Relaxed structures: ScTaFe4

One point defect at a time was put into ScTaFe4: Sc vacancy; Fe-on-Sc antisite; Ta-on-Sc antisite. The perfect cell has 24 atoms. Its lattice was held, and the atoms relaxed.

ScTaFe4 (F-43m), spin-polarized, relaxed in r2SCAN+rVV10:
{"group": "F-43m", "cell": {"a": 6.916}, "sites": [["Fe", "16e", 0.125, 0.125, 0.625], ["Sc", "4a", 0, 0, 0], ["Ta", "4c", 0.25, 0.25, 0.25]]}

A neutral Sc vacancy in ScTaFe4 (F-43m), 24-atom cell, spin-polarized, relaxed in r2SCAN:
{"group": "P-43m", "cell": {"a": 6.941}, "sites": [["Fe", "4e", 0.3743, 0.3743, 0.6257], ["Fe", "12i", 0.1239, 0.1239, 0.6275], ["Sc", "3c", 0, 0.5, 0.5], ["Ta", "4e", 0.2367, 0.2367, 0.2367]]}

A neutral Sc vacancy in ScTaFe4 (F-43m), 24-atom cell, spin-polarized, relaxed in PBEsol:
{"group": "P-43m", "cell": {"a": 6.784}, "sites": [["Fe", "4e", 0.3751, 0.3751, 0.6249], ["Fe", "12i", 0.124, 0.124, 0.627], ["Sc", "3c", 0, 0.5, 0.5], ["Ta", "4e", 0.2329, 0.2329, 0.2329]]}

A neutral Sc vacancy in ScTaFe4 (F-43m), 24-atom cell, spin-polarized, relaxed in r2SCAN+rVV10:
{"group": "P-43m", "cell": {"a": 6.916}, "sites": [["Fe", "4e", 0.3743, 0.3743, 0.6257], ["Fe", "12i", 0.1239, 0.1239, 0.6275], ["Sc", "3c", 0, 0.5, 0.5], ["Ta", "4e", 0.2367, 0.2367, 0.2367]]}

A neutral Fe-on-Sc antisite in ScTaFe4 (F-43m), 24-atom cell, spin-polarized, relaxed in r2SCAN:
{"group": "P-43m", "cell": {"a": 6.941}, "sites": [["Fe", "1a", 0, 0, 0], ["Fe", "4e", 0.3749, 0.3749, 0.6251], ["Fe", "12i", 0.1241, 0.1241, 0.6271], ["Sc", "3c", 0, 0.5, 0.5], ["Ta", "4e", 0.2415, 0.2415, 0.2415]]}

A neutral Fe-on-Sc antisite in ScTaFe4 (F-43m), 24-atom cell, spin-polarized, relaxed in PBEsol:
{"group": "P-43m", "cell": {"a": 6.784}, "sites": [["Fe", "1a", 0, 0, 0], ["Fe", "4e", 0.375, 0.375, 0.625], ["Fe", "12i", 0.1243, 0.1243, 0.6267], ["Sc", "3c", 0, 0.5, 0.5], ["Ta", "4e", 0.2382, 0.2382, 0.2382]]}

A neutral Fe-on-Sc antisite in ScTaFe4 (F-43m), 24-atom cell, spin-polarized, relaxed in r2SCAN+rVV10:
{"group": "P-43m", "cell": {"a": 6.916}, "sites": [["Fe", "1a", 0, 0, 0], ["Fe", "4e", 0.3749, 0.3749, 0.6251], ["Fe", "12i", 0.1241, 0.1241, 0.6271], ["Sc", "3c", 0, 0.5, 0.5], ["Ta", "4e", 0.2418, 0.2418, 0.2418]]}

A neutral Ta-on-Sc antisite in ScTaFe4 (F-43m), 24-atom cell, spin-polarized, relaxed in r2SCAN:
{"group": "P-43m", "cell": {"a": 6.941}, "sites": [["Fe", "4e", 0.3749, 0.3749, 0.6251], ["Fe", "12i", 0.1242, 0.1242, 0.6263], ["Sc", "3c", 0, 0.5, 0.5], ["Ta", "1a", 0, 0, 0], ["Ta", "4e", 0.248, 0.248, 0.248]]}

A neutral Ta-on-Sc antisite in ScTaFe4 (F-43m), 24-atom cell, spin-polarized, relaxed in PBEsol:
{"group": "P-43m", "cell": {"a": 6.784}, "sites": [["Fe", "4e", 0.375, 0.375, 0.625], ["Fe", "12i", 0.124, 0.124, 0.6261], ["Sc", "3c", 0, 0.5, 0.5], ["Ta", "1a", 0, 0, 0], ["Ta", "4e", 0.2493, 0.2493, 0.2493]]}

A neutral Ta-on-Sc antisite in ScTaFe4 (F-43m), 24-atom cell, spin-polarized, relaxed in r2SCAN+rVV10:
{"group": "P-43m", "cell": {"a": 6.916}, "sites": [["Fe", "4e", 0.3749, 0.3749, 0.6251], ["Fe", "12i", 0.1242, 0.1242, 0.6262], ["Sc", "3c", 0, 0.5, 0.5], ["Ta", "1a", 0, 0, 0], ["Ta", "4e", 0.2483, 0.2483, 0.2483]]}
